Computed properties of Mn8BC3 (P422)

Mn8BC3 was built from Mn2B (I4/mcm) by replacing 75% of the B by C in an ordered pattern.

The geometry is from r2SCAN (our DFT code, 500 eV cutoff) under symmetry constraints. Values from the hybrid HSE06 (our DFT code) and PBEsol (our DFT code) follow a separate relaxation.

Computing times, on virtual CPUs of a shared AMD EPYC server
Method | k-points | One run
r2SCAN (our DFT code) | 8×6×6 | 53 s on 1 CPU
PBEsol (our DFT code) | 8×6×6 | 48 s on 1 CPU
LAK (VASP) | 8×6×6 | not given
HSE06 (our DFT code) | 8×6×6 | 1.8 min on 6 CPUs
One run is the wall time to compute the 12-atom cell from scratch, at fixed geometry with those k-points, plus any analysis of its bands, orbitals and charges, which differs between methods.

The properties listed below are for a state with no moment on Mn. The formation energy's elemental references include diamond-cubic C and antiferromagnetic fcc Mn. HSE06 tends to make a metal's bands too wide and its moments too large, so a GGA is often nearer to measurement. The density of states is a broadened average over interpolated bands, and can be 20% or more from the value at the Fermi level itself.

{"space_group": "P422 (No. 89)", "abc_angstrom": [4.806, 4.806, 4.362], "angles": [90, 90, 90], "sites": [["C", "1b", 0, 0, 0.5], ["C", "1c", 0.5, 0.5, 0], ["C", "1a", 0, 0, 0], ["B", "1d", 0.5, 0.5, 0.5], ["Mn", "8p", 0.325, 0.1689, 0.247]]}

Property | Method and value
Formation energy (eV/atom) | r2SCAN gives 0.290, PBEsol gives −0.098
Volume per atom (Å³) | r2SCAN gives 8.39, HSE06 gives 8.19, PBEsol gives 8.31
Bulk modulus (GPa) | PBEsol gives 358
Density of states within 0.4 eV of E_F (states/eV per atom) | r2SCAN gives 1.10, HSE06 gives 0.70, PBEsol gives 1.11
Shear modulus (GPa) | PBEsol gives 108
Debye temperature from elasticity (K) | PBEsol gives 605

It has no band gap in r2SCAN, and the states at the Fermi level are mainly Mn d. It has none in HSE06 either. The machine-learned potential PET-OMat-S disagrees on the bulk modulus, giving 256 GPa.

At 0 K, r2SCAN finds no imaginary vibration at the zone centre. In r2SCAN it is unstable against its elements.